Relaxed structures: LiTl2TiCl6

In LiTl2TiCl6, one Tl atom in 8 was replaced by In or Pb. All runs used one cell of 40 atoms, in which the atoms and the lattice relaxed.

LiTl2TiCl6 (R-3), spin-polarized, relaxed in HSE06:
{"group": "R-3", "cell": {"a": 7.111, "c": 17.165}, "sites": [["Cl", "18f", 0.0107, 0.4764, 0.2472], ["Li", "3a", 0, 0, 0], ["Ti", "3b", 0, 0, 0.5], ["Tl", "6c", 0, 0, 0.2497]]}

In substituting for Tl in LiTl2TiCl6 (R-3), 1 in 8, spin-polarized, relaxed in r2SCAN:
{"group": "R3", "cell": {"a": 14.078, "c": 17.069}, "sites": [["Cl", "9b", 0.0042, 0.2371, 0.7505], ["Cl", "9b", 0.0047, 0.738, 0.7533], ["Cl", "9b", 0.0645, 0.1615, 0.4185], ["Cl", "9b", 0.0705, 0.8992, 0.9146], ["Cl", "9b", 0.0715, 0.4002, 0.9133], ["Cl", "9b", 0.1015, 0.671, 0.9161], ["Cl", "9b", 0.1617, 0.0972, 0.5816], ["Cl", "9b", 0.1711, 0.0704, 0.0855], ["In", "3a", 0, 0, 0.2492], ["Li", "3a", 0, 0, 0.9999], ["Li", "9b", 0.0001, 0.5001, 0], ["Ti", "3a", 0, 0, 0.5001], ["Ti", "9b", 0.1667, 0.3334, 0.8333], ["Tl", "3a", 0, 0, 0.7505], ["Tl", "9b", 0.0005, 0.4986, 0.2498], ["Tl", "9b", 0.1657, 0.8319, 0.0835]]}

In substituting for Tl in LiTl2TiCl6 (R-3), 1 in 8, spin-polarized, relaxed in PBEsol:
{"group": "R3", "cell": {"a": 13.872, "c": 16.779}, "sites": [["Cl", "9b", 0.0047, 0.7347, 0.7515], ["Cl", "9b", 0.0048, 0.2349, 0.7514], ["Cl", "9b", 0.0633, 0.1615, 0.4177], ["Cl", "9b", 0.0682, 0.397, 0.9151], ["Cl", "9b", 0.0683, 0.8967, 0.9152], ["Cl", "9b", 0.1045, 0.6716, 0.9152], ["Cl", "9b", 0.162, 0.0986, 0.5818], ["Cl", "9b", 0.1713, 0.0681, 0.0849], ["In", "3a", 0, 0, 0.2508], ["Li", "3a", 0, 0, 0], ["Li", "9b", 0.1666, 0.8331, 0.3335], ["Ti", "3a", 0, 0, 0.5], ["Ti", "9b", 0.1668, 0.3335, 0.8333], ["Tl", "3a", 0, 0, 0.75], ["Tl", "9b", 0.0001, 0.4998, 0.7501], ["Tl", "9b", 0.1664, 0.3334, 0.5834]]}

Pb substituting for Tl in LiTl2TiCl6 (R-3), 1 in 8, spin-polarized, relaxed in r2SCAN:
{"group": "R3", "cell": {"a": 14.086, "c": 17.122}, "sites": [["Cl", "9b", 0.0051, 0.2711, 0.2395], ["Cl", "9b", 0.0098, 0.236, 0.7437], ["Cl", "9b", 0.0459, 0.1551, 0.4117], ["Cl", "9b", 0.0625, 0.669, 0.4269], ["Cl", "9b", 0.0799, 0.9062, 0.9154], ["Cl", "9b", 0.1223, 0.6777, 0.9232], ["Cl", "9b", 0.1627, 0.1135, 0.5786], ["Cl", "9b", 0.1698, 0.0783, 0.0825], ["Li", "3a", 0, 0, 0.9981], ["Li", "9b", 0.1687, 0.8284, 0.3327], ["Pb", "3a", 0, 0, 0.2859], ["Ti", "3a", 0, 0, 0.503], ["Ti", "9b", 0.1668, 0.3361, 0.8324], ["Tl", "3a", 0, 0, 0.7458], ["Tl", "9b", 0.0168, 0.5093, 0.7511], ["Tl", "9b", 0.1701, 0.3482, 0.5848]]}

Pb substituting for Tl in LiTl2TiCl6 (R-3), 1 in 8, spin-polarized, relaxed in PBEsol:
{"group": "R3", "cell": {"a": 13.876, "c": 16.857}, "sites": [["Cl", "9b", 0.0071, 0.2712, 0.2382], ["Cl", "9b", 0.0119, 0.2374, 0.7427], ["Cl", "9b", 0.0436, 0.1548, 0.4116], ["Cl", "9b", 0.0642, 0.671, 0.4284], ["Cl", "9b", 0.0803, 0.9069, 0.9156], ["Cl", "9b", 0.1226, 0.6799, 0.924], ["Cl", "9b", 0.1617, 0.1159, 0.5803], ["Cl", "9b", 0.1694, 0.0789, 0.0828], ["Li", "3a", 0, 0, 0.9976], ["Li", "9b", 0.1681, 0.8287, 0.3322], ["Pb", "3a", 0, 0, 0.2843], ["Ti", "3a", 0, 0, 0.5028], ["Ti", "9b", 0.1667, 0.3356, 0.8325], ["Tl", "3a", 0, 0, 0.7429], ["Tl", "9b", 0.0182, 0.5115, 0.7508], ["Tl", "9b", 0.1693, 0.3494, 0.5851]]}
